Relaxed structures: Fe3Pt

In Fe3Pt, every Pt atom was replaced by Ni or Pd. Each began in the structure of Fe3Pt, and the atoms and the lattice relaxed within its symmetry.

Fe3Ni (Pm-3m), held on the lattice of Fe3Pt, spin-polarized, relaxed in PBEsol (VASP):
{"group": "Pm-3m", "cell": {"a": 3.672}, "sites": [["Fe", "3c", 0, 0.5, 0.5], ["Ni", "1a", 0, 0, 0]]}
